Crystal record: TaRu3C4 (Cmmm)

This crystal was derived from TaNb3N4 (Cmmm; itself made from NbN by substitution) by replacing N by C, then replacing Nb by Ru.

Method
PBE: plane-wave DFT (VASP), gave the structure
PET-OMAD-S: machine-learned potential, relaxed for itself

Computing times, on virtual CPUs of a shared server
Method | k-points | One run
PBE (VASP) | 8×8×12 | 4.1 min on 1 CPU
TPSS (VASP) | 8×8×12 | 5.8 min on 2 CPUs
PET-OMAD-S | n/a | under 1 s on 1 CPU
One run is the wall time to compute the 8-atom cell from scratch, at fixed geometry with those k-points, plus any analysis of its bands, orbitals and charges, which differs between methods.

A machine-learned potential finds that this structure, once disturbed, distorts and gains at least 73 meV per atom. The density of states is a broadened average over interpolated bands, and can be 20% or more from the value at the Fermi level itself. The formation energy's elemental references include diamond-cubic C.

Structure
Orthorhombic, Cmmm (No. 65), with a = 5.904 Å, b = 8.741 Å, c = 3.193 Å
C 4i (0, 0.254, 0), 4h (0.258, 0, 1/2)
Ru 2b (0, 1/2, 0), 4f (1/4, 1/4, 1/2)
Ta 2a (0, 0, 0)

Properties
Method | Formation energy (eV/atom) | Volume per atom (Å³) | Density of states at E_F (states/eV per atom)
PBE | 0.501 | 10.30 | 0.65
PET-OMAD-S | 0.489 | 9.98 | n/a

It has no band gap in PBE, and the states at the Fermi level are mainly Ru d.

Stability
At 0 K, PET-OMAD-S finds it unstable, with imaginary vibration at the zone centre (down to 209i cm⁻¹). In PBE it is unstable against its elements.